Relaxed structures: InGaV2O8

In InGaV2O8, every In atom was replaced by Al, Sc or Bi. Each began in the structure of InGaV2O8, and the atoms and the lattice relaxed within its symmetry.

InGaV2O8 (P-1), relaxed in r2SCAN (VASP):
{"group": "P-1", "cell": {"a": 4.61, "b": 5.603, "c": 9.746, "alpha": 91.38, "beta": 91.67, "gamma": 94.18}, "sites": [["Ga", "2i", 0.0046, 0.8041, 0.3697], ["In", "2i", 0.0028, 0.8142, 0.8635], ["O", "2i", 0.2373, 0.1023, 0.3167], ["O", "2i", 0.2383, 0.8634, 0.5424], ["O", "2i", 0.2459, 0.1405, 0.7896], ["O", "2i", 0.2476, 0.5945, 0.2744], ["O", "2i", 0.2594, 0.8773, 0.0546], ["O", "2i", 0.2838, 0.3983, 0.0238], ["O", "2i", 0.2872, 0.3871, 0.5379], ["O", "2i", 0.318, 0.6161, 0.7735], ["V", "2i", 0.4672, 0.6703, 0.1285], ["V", "2i", 0.4807, 0.6865, 0.6157]]}

InGaV2O8 (P-1), relaxed in PBEsol (Quantum ESPRESSO):
{"group": "P-1", "cell": {"a": 4.597, "b": 5.591, "c": 9.703, "alpha": 91.29, "beta": 91.58, "gamma": 94.06}, "sites": [["Ga", "2i", 0.0043, 0.8029, 0.3701], ["In", "2i", 0.0025, 0.8137, 0.8636], ["O", "2i", 0.2383, 0.8635, 0.5434], ["O", "2i", 0.2383, 0.1019, 0.3171], ["O", "2i", 0.2455, 0.1403, 0.7897], ["O", "2i", 0.249, 0.5934, 0.2751], ["O", "2i", 0.2599, 0.8772, 0.0552], ["O", "2i", 0.2849, 0.399, 0.0237], ["O", "2i", 0.2877, 0.388, 0.5376], ["O", "2i", 0.3178, 0.6138, 0.7739], ["V", "2i", 0.4686, 0.6706, 0.1288], ["V", "2i", 0.4813, 0.6865, 0.6161]]}

AlGaV2O8 (P-1), relaxed in PBEsol (Quantum ESPRESSO):
{"group": "P-1", "cell": {"a": 4.399, "b": 5.409, "c": 9.499, "alpha": 90.77, "beta": 90.69, "gamma": 92.97}, "sites": [["Al", "2i", 0.0066, 0.1615, 0.1285], ["Ga", "2i", 0.0012, 0.1666, 0.6307], ["O", "2i", 0.2287, 0.8794, 0.0422], ["O", "2i", 0.2353, 0.1279, 0.2935], ["O", "2i", 0.2361, 0.119, 0.8038], ["O", "2i", 0.242, 0.8789, 0.5455], ["O", "2i", 0.2599, 0.6224, 0.7839], ["O", "2i", 0.2784, 0.6165, 0.2791], ["O", "2i", 0.2791, 0.3879, 0.5386], ["O", "2i", 0.2792, 0.3819, 0.0401], ["V", "2i", 0.4634, 0.6708, 0.6286], ["V", "2i", 0.4684, 0.6772, 0.1208]]}

ScGaV2O8 (P-1), relaxed in PBEsol (Quantum ESPRESSO):
{"group": "P-1", "cell": {"a": 4.606, "b": 5.451, "c": 9.666, "alpha": 92.9, "beta": 92.36, "gamma": 94.39}, "sites": [["Ga", "2i", 0.0042, 0.196, 0.6335], ["O", "2i", 0.224, 0.578, 0.2643], ["O", "2i", 0.2338, 0.8691, 0.5425], ["O", "2i", 0.2343, 0.0958, 0.3124], ["O", "2i", 0.2438, 0.8836, 0.05], ["O", "2i", 0.2582, 0.1312, 0.7914], ["O", "2i", 0.2824, 0.3939, 0.0179], ["O", "2i", 0.2933, 0.3854, 0.5393], ["O", "2i", 0.3223, 0.6257, 0.775], ["Sc", "2i", 0.0124, 0.2079, 0.1408], ["V", "2i", 0.4564, 0.6805, 0.124], ["V", "2i", 0.4746, 0.6917, 0.6178]]}

GaBiV2O8 (P-1), relaxed in PBEsol (Quantum ESPRESSO):
{"group": "P-1", "cell": {"a": 4.807, "b": 5.892, "c": 9.917, "alpha": 95.43, "beta": 91.38, "gamma": 100.12}, "sites": [["Bi", "2i", 0.0137, 0.8072, 0.8435], ["Ga", "2i", 0.0103, 0.7667, 0.3619], ["O", "2i", 0.2022, 0.5589, 0.2588], ["O", "2i", 0.2118, 0.0757, 0.3366], ["O", "2i", 0.2532, 0.8334, 0.5334], ["O", "2i", 0.264, 0.1739, 0.7704], ["O", "2i", 0.2801, 0.3919, 0.0116], ["O", "2i", 0.2902, 0.3918, 0.5401], ["O", "2i", 0.3007, 0.8621, 0.0665], ["O", "2i", 0.3717, 0.6513, 0.7656], ["V", "2i", 0.4596, 0.6615, 0.1232], ["V", "2i", 0.488, 0.7022, 0.6034]]}

GaBiV2O8 (P-1), held on the lattice of InGaV2O8, relaxed in r2SCAN (VASP):
{"group": "P-1", "cell": {"a": 4.611, "b": 5.603, "c": 9.747, "alpha": 91.42, "beta": 91.68, "gamma": 94.24}, "sites": [["Bi", "2i", 0.0044, 0.7871, 0.8596], ["Ga", "2i", 0.0132, 0.7866, 0.3745], ["O", "2i", 0.2125, 0.5654, 0.2733], ["O", "2i", 0.2313, 0.8497, 0.5472], ["O", "2i", 0.2432, 0.0754, 0.3313], ["O", "2i", 0.2601, 0.1476, 0.7731], ["O", "2i", 0.2633, 0.4175, 0.9961], ["O", "2i", 0.2772, 0.8761, 0.0627], ["O", "2i", 0.2882, 0.3891, 0.5394], ["O", "2i", 0.3806, 0.6277, 0.7783], ["V", "2i", 0.487, 0.6687, 0.1334], ["V", "2i", 0.4932, 0.3041, 0.3899]]}

GaBiV2O8 (P-1), held on the lattice of InGaV2O8, relaxed in PBEsol (Quantum ESPRESSO):
{"group": "P-1", "cell": {"a": 4.597, "b": 5.593, "c": 9.705, "alpha": 91.3, "beta": 91.58, "gamma": 94.11}, "sites": [["Bi", "2i", 0.0027, 0.7886, 0.859], ["Ga", "2i", 0.0134, 0.7851, 0.3754], ["O", "2i", 0.2138, 0.5639, 0.2742], ["O", "2i", 0.2297, 0.8491, 0.5488], ["O", "2i", 0.245, 0.0742, 0.3327], ["O", "2i", 0.2603, 0.1486, 0.7735], ["O", "2i", 0.2636, 0.4186, 0.9963], ["O", "2i", 0.2753, 0.8757, 0.0627], ["O", "2i", 0.2892, 0.39, 0.5395], ["O", "2i", 0.3832, 0.6277, 0.7796], ["V", "2i", 0.4875, 0.6685, 0.1331], ["V", "2i", 0.4929, 0.3044, 0.3895]]}
